Relaxed structures: YSc4N5

In YSc4N5, a fraction x of the Sc atoms was replaced by Al. Every composition used one cell of 10 atoms with 4 of these sites, and the atoms and the lattice relaxed.

YSc3AlN5 (Cm), relaxed in PBEsol (VASP):
{"group": "Cm", "cell": {"a": 10.473, "b": 3.154, "c": 7.804, "beta": 118.31}, "sites": [["Al", "2a", 0.1865, 0, 0.2816], ["N", "2a", 0.003, 0, 0.0097], ["N", "2a", 0.1122, 0.5, 0.3862], ["N", "2a", 0.2061, 0, 0.8099], ["N", "2a", 0.2891, 0.5, 0.1978], ["N", "2a", 0.4036, 0, 0.6163], ["Sc", "2a", 0.1005, 0.5, 0.9055], ["Sc", "2a", 0.3043, 0.5, 0.7033], ["Sc", "2a", 0.3955, 0, 0.0949], ["Y", "2a", 0.4992, 0.5, 0.4948]]}

YSc2Al2N5 (C2/m), relaxed in PBEsol (VASP):
{"group": "C2/m", "cell": {"a": 10.278, "b": 3.09, "c": 7.667, "beta": 117.87}, "sites": [["Al", "4i", 0.1972, 0, 0.2985], ["N", "2a", 0, 0, 0], ["N", "4i", 0.1139, 0.5, 0.3907], ["N", "4i", 0.2099, 0, 0.8023], ["Sc", "4i", 0.1015, 0.5, 0.9062], ["Y", "2c", 0, 0, 0.5]]}
